Relaxed structures: Ba3Sc2HfO9

One point defect at a time was put into Ba3Sc2HfO9: Hf-on-Sc antisite; Ba vacancy (site 1 of 2). The perfect cell has 30 atoms. Its lattice was held, and the atoms relaxed.

Ba3Sc2HfO9 (P-3m1), relaxed in GAM (VASP):
{"group": "P-3m1", "cell": {"a": 5.981, "c": 7.337}, "sites": [["Ba", "1a", 0, 0, 0], ["Ba", "2d", "1/3", "2/3", 0.6723], ["Hf", "1b", 0, 0, 0.5], ["O", "3e", 0, 0.5, 0], ["O", "6i", 0.1646, 0.3292, 0.3359], ["Sc", "2d", "1/3", "2/3", 0.1677]]}

A neutral Hf-on-Sc antisite in Ba3Sc2HfO9 (P-3m1), 30-atom cell, relaxed in r2SCAN (VASP):
30
Lattice="5.9097 0 0 -2.9548 5.1179 0 0 0 14.5035" pbc="T T T"
O 2.955 0 0.004
O -1.477 2.559 0.004
O 1.477 2.559 0.004
Sc 2.955 1.706 1.221
Ba 0 3.412 2.349
O 1.461 0.844 2.453
O 4.449 0.844 2.453
O 2.955 3.431 2.453
Hf 0 0 3.622
O 0 1.705 4.841
Ba 2.955 1.706 4.836
O -1.478 4.265 4.841
O 1.478 4.265 4.841
Hf 0 3.412 6.051
O -1.462 2.568 7.227
O 1.462 2.568 7.227
O 0 5.1 7.227
Ba 0 0 7.285
Sc 2.955 1.706 8.457
O 1.462 0.844 9.67
O 4.447 0.844 9.67
Ba 0 3.412 9.67
O 2.955 3.43 9.67
Hf 0 0 10.874
O 0 1.689 12.064
Ba 2.955 1.706 12.122
O -1.492 4.274 12.064
O 1.492 4.274 12.064
Sc 0 3.412 13.286
Ba 0 0 14.501

A neutral Hf-on-Sc antisite in Ba3Sc2HfO9 (P-3m1), 30-atom cell, relaxed in PBEsol (VASP):
30
Lattice="5.8694 0 0 -2.9347 5.083 0 0 0 14.4025" pbc="T T T"
O -1.467 2.542 0.003
O 1.467 2.542 0.003
O 0 5.082 0.003
Sc 2.935 1.694 1.207
Ba 0 3.389 2.324
O 1.456 0.841 2.427
O 4.413 0.841 2.427
O 2.935 3.401 2.427
Hf 0 0 3.592
O 0 1.693 4.806
Ba 2.935 1.694 4.8
O -1.469 4.237 4.806
O 1.469 4.237 4.806
Hf 0 3.389 6.011
Ba 0 0 7.238
O -1.457 2.547 7.183
O 1.457 2.547 7.183
O 0 5.071 7.183
Sc 2.935 1.694 8.401
O 1.455 0.84 9.602
O 4.414 0.84 9.602
Ba 0 3.389 9.607
O 2.935 3.402 9.602
Hf 0 0 10.8
O 0 1.682 11.986
Ba 2.935 1.694 12.043
O -1.478 4.242 11.986
O 1.478 4.242 11.986
Sc 0 3.389 13.197
Ba 0 0 14.398

A neutral Hf-on-Sc antisite in Ba3Sc2HfO9 (P-3m1), 30-atom cell, relaxed in GAM (VASP):
30
Lattice="5.9814 0 0 -2.9907 5.18 0 0 0 14.674" pbc="T T T"
O 2.991 0 0.005
O -1.495 2.59 0.005
O 1.495 2.59 0.005
Sc 2.991 1.727 1.23
Ba 0 3.453 2.37
O 1.475 0.852 2.487
O 4.506 0.852 2.487
O 2.991 3.476 2.487
Hf 0 0 3.657
O 0 1.726 4.899
Ba 2.991 1.727 4.89
O -1.496 4.317 4.899
O 1.496 4.317 4.899
Hf 0 3.453 6.127
O -1.477 2.601 7.309
O 1.477 2.601 7.309
O 0 5.158 7.309
Ba 0 0 7.372
Sc 2.991 1.727 8.559
O 1.478 0.853 9.783
O 4.504 0.853 9.783
Ba 0 3.453 9.79
O 2.991 3.474 9.783
Hf 0 0 11.004
O 0 1.706 12.201
O -1.513 4.327 12.201
O 1.513 4.327 12.201
Ba 2.991 1.727 12.271
Sc 0 3.453 13.445
Ba 0 0 14.667

A neutral Ba vacancy (site 1 of 2) in Ba3Sc2HfO9 (P-3m1), 30-atom cell, relaxed in r2SCAN (VASP):
{"group": "P-3m1", "cell": {"a": 5.91, "c": 14.503}, "sites": [["Ba", "1b", 0, 0, 0.5], ["Ba", "2d", "1/3", "2/3", 0.1561], ["Ba", "2d", "1/3", "2/3", 0.6642], ["Hf", "2c", 0, 0, 0.2452], ["O", "3e", 0, 0.5, 0], ["O", "3f", 0, 0.5, 0.5], ["O", "6i", 0.1635, 0.327, 0.3332], ["O", "6i", 0.1706, 0.3412, 0.8266], ["Sc", "2d", "1/3", "2/3", 0.415], ["Sc", "2d", "1/3", "2/3", 0.917]]}

A neutral Ba vacancy (site 1 of 2) in Ba3Sc2HfO9 (P-3m1), 30-atom cell, relaxed in PBEsol (VASP):
{"group": "P-3m1", "cell": {"a": 5.869, "c": 14.402}, "sites": [["Ba", "1b", 0, 0, 0.5], ["Ba", "2d", "1/3", "2/3", 0.1559], ["Ba", "2d", "1/3", "2/3", 0.6643], ["Hf", "2c", 0, 0, 0.2455], ["O", "3e", 0, 0.5, 0], ["O", "3f", 0, 0.5, 0.5], ["O", "6i", 0.1636, 0.3272, 0.334], ["O", "6i", 0.1716, 0.3433, 0.8261], ["Sc", "2d", "1/3", "2/3", 0.4153], ["Sc", "2d", "1/3", "2/3", 0.9173]]}

A neutral Ba vacancy (site 1 of 2) in Ba3Sc2HfO9 (P-3m1), 30-atom cell, relaxed in GAM (VASP):
{"group": "P-3m1", "cell": {"a": 5.981, "c": 14.674}, "sites": [["Ba", "1b", 0, 0, 0.5], ["Ba", "2d", "1/3", "2/3", 0.1541], ["Ba", "2d", "1/3", "2/3", 0.6646], ["Hf", "2c", 0, 0, 0.2439], ["O", "3e", 0, 0.5, 0], ["O", "3f", 0, 0.5, 0.5], ["O", "6i", 0.1634, 0.3268, 0.3333], ["O", "6i", 0.1699, 0.3398, 0.8266], ["Sc", "2d", "1/3", "2/3", 0.4148], ["Sc", "2d", "1/3", "2/3", 0.9173]]}
